Relaxed structures: YVO4

In YVO4, one Y atom in 6 was replaced by In, Hf or Pb. All runs used one cell of 36 atoms, in which the atoms and the lattice relaxed.

YVO4 (Cmcm), relaxed in r2SCAN+rVV10:
{"group": "Cmcm", "cell": {"a": 5.774, "b": 8.518, "c": 7.145}, "sites": [["O", "8f", 0, 0.2592, 0.5564], ["O", "8g", 0.2449, 0.0197, 0.25], ["V", "4c", 0, 0.3688, 0.75], ["Y", "4a", 0, 0, 0]]}

YVO4 (Cmcm), relaxed in HSE06:
{"group": "Cmcm", "cell": {"a": 5.761, "b": 8.714, "c": 7.16}, "sites": [["O", "8f", 0, 0.2525, 0.5608], ["O", "8g", 0.2459, 0.029, 0.25], ["V", "4c", 0, 0.3611, 0.75], ["Y", "4a", 0, 0, 0]]}

YVO4 (Cmcm), relaxed in HSEsol:
{"group": "Cmcm", "cell": {"a": 5.719, "b": 8.6, "c": 7.107}, "sites": [["O", "8f", 0, 0.2544, 0.0595], ["O", "8g", 0.2453, 0.0261, 0.75], ["V", "4c", 0, 0.3634, 0.25], ["Y", "4a", 0, 0, 0]]}

In substituting for Y in YVO4 (Cmcm), 1 in 6, relaxed in r2SCAN:
{"group": "P-1", "cell": {"a": 8.61, "b": 8.762, "c": 9.141, "alpha": 114.59, "beta": 90.24, "gamma": 119.22}, "sites": [["In", "1e", 0.5, 0.5, 0], ["O", "2i", 0.0269, 0.4946, 0.7481], ["O", "2i", 0.0485, 0.121, 0.18], ["O", "2i", 0.0672, 0.1271, 0.6809], ["O", "2i", 0.1453, 0.8325, 0.5813], ["O", "2i", 0.1974, 0.8357, 0.0849], ["O", "2i", 0.2721, 0.5314, 0.4713], ["O", "2i", 0.2742, 0.5373, 0.9829], ["O", "2i", 0.318, 0.1814, 0.9177], ["O", "2i", 0.3558, 0.1694, 0.4128], ["O", "2i", 0.3957, 0.793, 0.8501], ["O", "2i", 0.4103, 0.803, 0.3561], ["O", "2i", 0.4767, 0.5002, 0.2399], ["V", "2i", 0.1201, 0.0054, 0.7491], ["V", "2i", 0.2248, 0.6645, 0.9168], ["V", "2i", 0.4506, 0.6664, 0.4139], ["Y", "1g", 0, 0.5, 0.5], ["Y", "2i", 0.1716, 0.837, 0.3343], ["Y", "2i", 0.327, 0.1671, 0.1627]]}

In substituting for Y in YVO4 (Cmcm), 1 in 6, relaxed in PBEsol:
{"group": "P-1", "cell": {"a": 8.625, "b": 8.735, "c": 9.099, "alpha": 114.53, "beta": 90.19, "gamma": 119.39}, "sites": [["In", "1e", 0.5, 0.5, 0], ["O", "2i", 0.0274, 0.4944, 0.7475], ["O", "2i", 0.052, 0.1224, 0.1806], ["O", "2i", 0.066, 0.1276, 0.6808], ["O", "2i", 0.1435, 0.8316, 0.5807], ["O", "2i", 0.1981, 0.8362, 0.0855], ["O", "2i", 0.2704, 0.5319, 0.4727], ["O", "2i", 0.2748, 0.537, 0.9829], ["O", "2i", 0.3162, 0.1802, 0.9183], ["O", "2i", 0.3566, 0.1681, 0.4123], ["O", "2i", 0.3972, 0.7939, 0.8501], ["O", "2i", 0.4081, 0.803, 0.3556], ["O", "2i", 0.4754, 0.4996, 0.2405], ["V", "2i", 0.118, 0.0047, 0.749], ["V", "2i", 0.2256, 0.6648, 0.9168], ["V", "2i", 0.4491, 0.6668, 0.4143], ["Y", "1g", 0, 0.5, 0.5], ["Y", "2i", 0.1708, 0.8365, 0.3342], ["Y", "2i", 0.328, 0.167, 0.1634]]}

In substituting for Y in YVO4 (Cmcm), 1 in 6, relaxed in r2SCAN+rVV10:
{"group": "P-1", "cell": {"a": 8.488, "b": 8.711, "c": 9.121, "alpha": 114.54, "beta": 90.33, "gamma": 118.91}, "sites": [["In", "1e", 0.5, 0.5, 0], ["O", "2i", 0.0224, 0.494, 0.7478], ["O", "2i", 0.0435, 0.1218, 0.1785], ["O", "2i", 0.0702, 0.1275, 0.68], ["O", "2i", 0.1501, 0.8322, 0.5808], ["O", "2i", 0.1935, 0.8358, 0.0848], ["O", "2i", 0.2695, 0.5354, 0.9841], ["O", "2i", 0.2746, 0.5293, 0.4711], ["O", "2i", 0.3235, 0.182, 0.9172], ["O", "2i", 0.351, 0.1698, 0.4117], ["O", "2i", 0.3935, 0.7932, 0.8495], ["O", "2i", 0.4157, 0.8047, 0.3564], ["O", "2i", 0.4813, 0.4998, 0.2396], ["V", "2i", 0.1243, 0.0053, 0.7486], ["V", "2i", 0.2215, 0.6641, 0.9167], ["V", "2i", 0.4549, 0.6659, 0.4142], ["Y", "1g", 0, 0.5, 0.5], ["Y", "2i", 0.173, 0.8375, 0.3343], ["Y", "2i", 0.3249, 0.1663, 0.1614]]}

In substituting for Y in YVO4 (Cmcm), 1 in 6, relaxed in HSE06:
{"group": "P-1", "cell": {"a": 8.687, "b": 8.777, "c": 9.125, "alpha": 114.66, "beta": 90.18, "gamma": 119.49}, "sites": [["In", "1e", 0.5, 0.5, 0], ["O", "2i", 0.0312, 0.4952, 0.7485], ["O", "2i", 0.0525, 0.1193, 0.1818], ["O", "2i", 0.0646, 0.126, 0.6819], ["O", "2i", 0.1404, 0.8327, 0.5819], ["O", "2i", 0.2011, 0.8352, 0.0848], ["O", "2i", 0.2704, 0.534, 0.4713], ["O", "2i", 0.2786, 0.54, 0.9814], ["O", "2i", 0.3126, 0.1804, 0.918], ["O", "2i", 0.3607, 0.1691, 0.4138], ["O", "2i", 0.3966, 0.7923, 0.851], ["O", "2i", 0.4051, 0.8004, 0.3565], ["O", "2i", 0.4722, 0.5005, 0.2406], ["V", "2i", 0.116, 0.0054, 0.7494], ["V", "2i", 0.2279, 0.6649, 0.9168], ["V", "2i", 0.4466, 0.6666, 0.4138], ["Y", "1g", 0, 0.5, 0.5], ["Y", "2i", 0.1704, 0.8366, 0.3344], ["Y", "2i", 0.3291, 0.1677, 0.1636]]}

In substituting for Y in YVO4 (Cmcm), 1 in 6, relaxed in HSEsol:
{"group": "P-1", "cell": {"a": 8.571, "b": 8.697, "c": 9.058, "alpha": 114.67, "beta": 90.22, "gamma": 119.32}, "sites": [["In", "1e", 0.5, 0.5, 0], ["O", "2i", 0.0286, 0.4947, 0.7481], ["O", "2i", 0.0495, 0.1202, 0.1806], ["O", "2i", 0.0657, 0.1261, 0.6812], ["O", "2i", 0.1435, 0.8325, 0.5813], ["O", "2i", 0.1991, 0.8357, 0.0848], ["O", "2i", 0.2715, 0.5324, 0.4709], ["O", "2i", 0.2762, 0.5387, 0.9823], ["O", "2i", 0.316, 0.1814, 0.9177], ["O", "2i", 0.3576, 0.1693, 0.4129], ["O", "2i", 0.3961, 0.7924, 0.8504], ["O", "2i", 0.4089, 0.8023, 0.3566], ["O", "2i", 0.4751, 0.5004, 0.24], ["V", "2i", 0.1185, 0.0054, 0.7491], ["V", "2i", 0.2262, 0.6647, 0.9167], ["V", "2i", 0.4493, 0.6666, 0.4139], ["Y", "1g", 0, 0.5, 0.5], ["Y", "2i", 0.1715, 0.8369, 0.3343], ["Y", "2i", 0.3274, 0.1673, 0.1628]]}

Hf substituting for Y in YVO4 (Cmcm), 1 in 6, spin-polarized, relaxed in r2SCAN:
{"group": "P-1", "cell": {"a": 8.581, "b": 8.739, "c": 9.125, "alpha": 114.19, "beta": 90.26, "gamma": 119.31}, "sites": [["Hf", "1e", 0.5, 0.5, 0], ["O", "2i", 0.0257, 0.4924, 0.7477], ["O", "2i", 0.0445, 0.1197, 0.1767], ["O", "2i", 0.0651, 0.1247, 0.678], ["O", "2i", 0.1469, 0.8325, 0.5817], ["O", "2i", 0.1978, 0.8357, 0.0853], ["O", "2i", 0.2719, 0.5273, 0.4676], ["O", "2i", 0.2824, 0.5371, 0.983], ["O", "2i", 0.3228, 0.1922, 0.9179], ["O", "2i", 0.3548, 0.1719, 0.4119], ["O", "2i", 0.3971, 0.793, 0.848], ["O", "2i", 0.415, 0.8069, 0.3586], ["O", "2i", 0.4774, 0.5016, 0.2315], ["V", "2i", 0.1211, 0.0055, 0.7479], ["V", "2i", 0.225, 0.6643, 0.9161], ["V", "2i", 0.4529, 0.6663, 0.4135], ["Y", "1g", 0, 0.5, 0.5], ["Y", "2i", 0.1739, 0.8381, 0.335], ["Y", "2i", 0.3242, 0.1643, 0.1605]]}

Hf substituting for Y in YVO4 (Cmcm), 1 in 6, spin-polarized, relaxed in PBEsol:
{"group": "P-1", "cell": {"a": 8.593, "b": 8.704, "c": 9.079, "alpha": 114.11, "beta": 90.18, "gamma": 119.49}, "sites": [["Hf", "1e", 0.5, 0.5, 0], ["O", "2i", 0.0265, 0.4926, 0.7474], ["O", "2i", 0.0477, 0.1204, 0.1771], ["O", "2i", 0.0645, 0.1256, 0.6779], ["O", "2i", 0.1456, 0.8319, 0.5812], ["O", "2i", 0.1987, 0.8365, 0.0856], ["O", "2i", 0.2699, 0.5271, 0.4684], ["O", "2i", 0.2828, 0.5369, 0.9829], ["O", "2i", 0.3221, 0.1916, 0.9184], ["O", "2i", 0.3557, 0.1708, 0.4114], ["O", "2i", 0.3983, 0.7939, 0.8482], ["O", "2i", 0.4125, 0.8069, 0.3581], ["O", "2i", 0.4768, 0.5016, 0.2318], ["V", "2i", 0.1199, 0.0055, 0.7481], ["V", "2i", 0.2255, 0.6644, 0.9162], ["V", "2i", 0.4514, 0.6665, 0.4137], ["Y", "1g", 0, 0.5, 0.5], ["Y", "2i", 0.1732, 0.8382, 0.3352], ["Y", "2i", 0.3253, 0.1651, 0.1615]]}

Hf substituting for Y in YVO4 (Cmcm), 1 in 6, spin-polarized, relaxed in r2SCAN+rVV10:
{"group": "P-1", "cell": {"a": 8.433, "b": 8.684, "c": 9.112, "alpha": 114.1, "beta": 90.42, "gamma": 118.9}, "sites": [["Hf", "1e", 0.5, 0.5, 0], ["O", "2i", 0.02, 0.491, 0.7474], ["O", "2i", 0.0382, 0.1194, 0.1745], ["O", "2i", 0.0688, 0.1254, 0.6767], ["O", "2i", 0.152, 0.8318, 0.5812], ["O", "2i", 0.1937, 0.8352, 0.0856], ["O", "2i", 0.2748, 0.5245, 0.4681], ["O", "2i", 0.2754, 0.5331, 0.9833], ["O", "2i", 0.329, 0.1927, 0.9171], ["O", "2i", 0.3495, 0.1725, 0.4096], ["O", "2i", 0.3938, 0.7938, 0.8487], ["O", "2i", 0.422, 0.8086, 0.3592], ["O", "2i", 0.4806, 0.4997, 0.2306], ["V", "2i", 0.1261, 0.0056, 0.7471], ["V", "2i", 0.2199, 0.6628, 0.9159], ["V", "2i", 0.4578, 0.6649, 0.4142], ["Y", "1g", 0, 0.5, 0.5], ["Y", "2i", 0.1773, 0.8407, 0.3365], ["Y", "2i", 0.3215, 0.1626, 0.1581]]}

Hf substituting for Y in YVO4 (Cmcm), 1 in 6, spin-polarized, relaxed in HSE06:
{"group": "P-1", "cell": {"a": 8.71, "b": 8.77, "c": 9.109, "alpha": 114.48, "beta": 90.16, "gamma": 119.63}, "sites": [["Hf", "1e", 0.5, 0.5, 0], ["O", "2i", 0.0285, 0.4923, 0.7466], ["O", "2i", 0.0504, 0.1175, 0.1805], ["O", "2i", 0.0617, 0.1227, 0.6785], ["O", "2i", 0.1416, 0.8344, 0.5836], ["O", "2i", 0.2003, 0.8361, 0.086], ["O", "2i", 0.2702, 0.5317, 0.4678], ["O", "2i", 0.2913, 0.5403, 0.9804], ["O", "2i", 0.315, 0.1889, 0.9176], ["O", "2i", 0.3612, 0.1722, 0.4155], ["O", "2i", 0.4015, 0.7935, 0.8476], ["O", "2i", 0.4077, 0.8039, 0.3593], ["O", "2i", 0.472, 0.5028, 0.2339], ["V", "2i", 0.1155, 0.0055, 0.7482], ["V", "2i", 0.2299, 0.6655, 0.9148], ["V", "2i", 0.4473, 0.6671, 0.4132], ["Y", "1g", 0, 0.5, 0.5], ["Y", "2i", 0.1696, 0.833, 0.3306], ["Y", "2i", 0.3289, 0.163, 0.1614]]}

Hf substituting for Y in YVO4 (Cmcm), 1 in 6, spin-polarized, relaxed in HSEsol:
{"group": "P-1", "cell": {"a": 8.593, "b": 8.692, "c": 9.043, "alpha": 114.48, "beta": 90.23, "gamma": 119.46}, "sites": [["Hf", "1e", 0.5, 0.5, 0], ["O", "2i", 0.0257, 0.4917, 0.7463], ["O", "2i", 0.0479, 0.1186, 0.1795], ["O", "2i", 0.0625, 0.1226, 0.6777], ["O", "2i", 0.1444, 0.834, 0.5828], ["O", "2i", 0.1985, 0.8365, 0.0859], ["O", "2i", 0.2713, 0.5305, 0.4679], ["O", "2i", 0.288, 0.5385, 0.9812], ["O", "2i", 0.3179, 0.1892, 0.9172], ["O", "2i", 0.358, 0.1724, 0.4144], ["O", "2i", 0.4005, 0.7937, 0.8475], ["O", "2i", 0.4117, 0.8057, 0.3596], ["O", "2i", 0.4742, 0.5019, 0.2336], ["V", "2i", 0.1176, 0.0052, 0.7477], ["V", "2i", 0.2279, 0.665, 0.9147], ["V", "2i", 0.4499, 0.6668, 0.4136], ["Y", "1g", 0, 0.5, 0.5], ["Y", "2i", 0.1713, 0.8339, 0.331], ["Y", "2i", 0.3272, 0.1626, 0.1603]]}

Pb substituting for Y in YVO4 (Cmcm), 1 in 6, spin-polarized, relaxed in r2SCAN:
{"group": "P-1", "cell": {"a": 8.674, "b": 8.87, "c": 9.235, "alpha": 115.04, "beta": 90.11, "gamma": 119.14}, "sites": [["O", "2i", 0.0235, 0.4993, 0.747], ["O", "2i", 0.0622, 0.1323, 0.1904], ["O", "2i", 0.0688, 0.1276, 0.6869], ["O", "2i", 0.1375, 0.8282, 0.5775], ["O", "2i", 0.1916, 0.8364, 0.0859], ["O", "2i", 0.2533, 0.5331, 0.9827], ["O", "2i", 0.2765, 0.5452, 0.4859], ["O", "2i", 0.3054, 0.1598, 0.9184], ["O", "2i", 0.3563, 0.1588, 0.4119], ["O", "2i", 0.3931, 0.7911, 0.8569], ["O", "2i", 0.4007, 0.7935, 0.3519], ["O", "2i", 0.4734, 0.4964, 0.254], ["Pb", "1e", 0.5, 0.5, 0], ["V", "2i", 0.1116, 0.9965, 0.7477], ["V", "2i", 0.2166, 0.6658, 0.9177], ["V", "2i", 0.4479, 0.6698, 0.4196], ["Y", "1g", 0, 0.5, 0.5], ["Y", "2i", 0.1641, 0.8298, 0.3309], ["Y", "2i", 0.3332, 0.1661, 0.1682]]}

Pb substituting for Y in YVO4 (Cmcm), 1 in 6, spin-polarized, relaxed in PBEsol:
{"group": "P-1", "cell": {"a": 8.69, "b": 8.839, "c": 9.191, "alpha": 114.94, "beta": 90.12, "gamma": 119.31}, "sites": [["O", "2i", 0.0241, 0.4993, 0.7465], ["O", "2i", 0.0648, 0.1339, 0.1908], ["O", "2i", 0.0673, 0.1279, 0.6869], ["O", "2i", 0.1359, 0.8275, 0.5767], ["O", "2i", 0.1926, 0.8371, 0.0864], ["O", "2i", 0.2528, 0.5318, 0.9833], ["O", "2i", 0.275, 0.5457, 0.4874], ["O", "2i", 0.3037, 0.159, 0.9188], ["O", "2i", 0.3568, 0.1575, 0.4114], ["O", "2i", 0.3952, 0.7909, 0.8573], ["O", "2i", 0.3987, 0.7937, 0.3515], ["O", "2i", 0.4716, 0.4958, 0.2545], ["Pb", "1e", 0.5, 0.5, 0], ["V", "2i", 0.1099, 0.9958, 0.7475], ["V", "2i", 0.2174, 0.6656, 0.9179], ["V", "2i", 0.4464, 0.6703, 0.4201], ["Y", "1g", 0, 0.5, 0.5], ["Y", "2i", 0.1635, 0.8291, 0.3305], ["Y", "2i", 0.3332, 0.1661, 0.1687]]}

Pb substituting for Y in YVO4 (Cmcm), 1 in 6, spin-polarized, relaxed in r2SCAN+rVV10:
{"group": "P-1", "cell": {"a": 8.543, "b": 8.82, "c": 9.213, "alpha": 115.04, "beta": 90.08, "gamma": 118.87}, "sites": [["O", "2i", 0.0185, 0.4992, 0.7467], ["O", "2i", 0.0586, 0.1331, 0.1894], ["O", "2i", 0.0736, 0.1292, 0.6865], ["O", "2i", 0.1422, 0.8281, 0.5771], ["O", "2i", 0.187, 0.8371, 0.086], ["O", "2i", 0.2496, 0.5328, 0.9833], ["O", "2i", 0.2797, 0.5434, 0.4859], ["O", "2i", 0.3114, 0.1608, 0.9185], ["O", "2i", 0.3512, 0.1585, 0.4117], ["O", "2i", 0.3898, 0.7927, 0.8556], ["O", "2i", 0.4052, 0.7947, 0.3511], ["O", "2i", 0.479, 0.4968, 0.2533], ["Pb", "1e", 0.5, 0.5, 0], ["V", "2i", 0.1162, 0.9968, 0.7478], ["V", "2i", 0.2127, 0.6662, 0.9175], ["V", "2i", 0.4523, 0.6699, 0.4194], ["Y", "1g", 0, 0.5, 0.5], ["Y", "2i", 0.1639, 0.8295, 0.3304], ["Y", "2i", 0.3333, 0.1665, 0.1683]]}

Pb substituting for Y in YVO4 (Cmcm), 1 in 6, spin-polarized, relaxed in HSE06:
{"group": "P-1", "cell": {"a": 8.749, "b": 8.878, "c": 9.215, "alpha": 115.08, "beta": 90.11, "gamma": 119.38}, "sites": [["O", "2i", 0.0282, 0.4992, 0.7474], ["O", "2i", 0.0639, 0.13, 0.1906], ["O", "2i", 0.0644, 0.1253, 0.6873], ["O", "2i", 0.1334, 0.8288, 0.5784], ["O", "2i", 0.1963, 0.8357, 0.0857], ["O", "2i", 0.2584, 0.535, 0.9817], ["O", "2i", 0.2741, 0.5462, 0.4844], ["O", "2i", 0.301, 0.1607, 0.9182], ["O", "2i", 0.3612, 0.16, 0.4124], ["O", "2i", 0.3949, 0.7894, 0.8575], ["O", "2i", 0.3972, 0.7919, 0.3531], ["O", "2i", 0.4687, 0.4964, 0.2535], ["Pb", "1e", 0.5, 0.5, 0], ["V", "2i", 0.1081, 0.9968, 0.7479], ["V", "2i", 0.2205, 0.6655, 0.9177], ["V", "2i", 0.4441, 0.6693, 0.4193], ["Y", "1g", 0, 0.5, 0.5], ["Y", "2i", 0.1648, 0.8307, 0.3317], ["Y", "2i", 0.3332, 0.1658, 0.1677]]}

Pb substituting for Y in YVO4 (Cmcm), 1 in 6, spin-polarized, relaxed in HSEsol:
{"group": "P-1", "cell": {"a": 8.63, "b": 8.798, "c": 9.145, "alpha": 115.11, "beta": 90.11, "gamma": 119.24}, "sites": [["O", "2i", 0.0255, 0.4989, 0.7471], ["O", "2i", 0.0618, 0.1306, 0.1897], ["O", "2i", 0.067, 0.1263, 0.6867], ["O", "2i", 0.1362, 0.8285, 0.578], ["O", "2i", 0.1939, 0.8364, 0.0859], ["O", "2i", 0.2569, 0.5345, 0.9822], ["O", "2i", 0.2756, 0.5448, 0.4845], ["O", "2i", 0.3049, 0.1621, 0.9184], ["O", "2i", 0.358, 0.1597, 0.4121], ["O", "2i", 0.3937, 0.7905, 0.8566], ["O", "2i", 0.3997, 0.7931, 0.3527], ["O", "2i", 0.4718, 0.4967, 0.2525], ["Pb", "1e", 0.5, 0.5, 0], ["V", "2i", 0.1108, 0.997, 0.748], ["V", "2i", 0.2187, 0.6657, 0.9176], ["V", "2i", 0.4466, 0.6694, 0.4192], ["Y", "1g", 0, 0.5, 0.5], ["Y", "2i", 0.1646, 0.8305, 0.3314], ["Y", "2i", 0.3329, 0.1661, 0.1679]]}
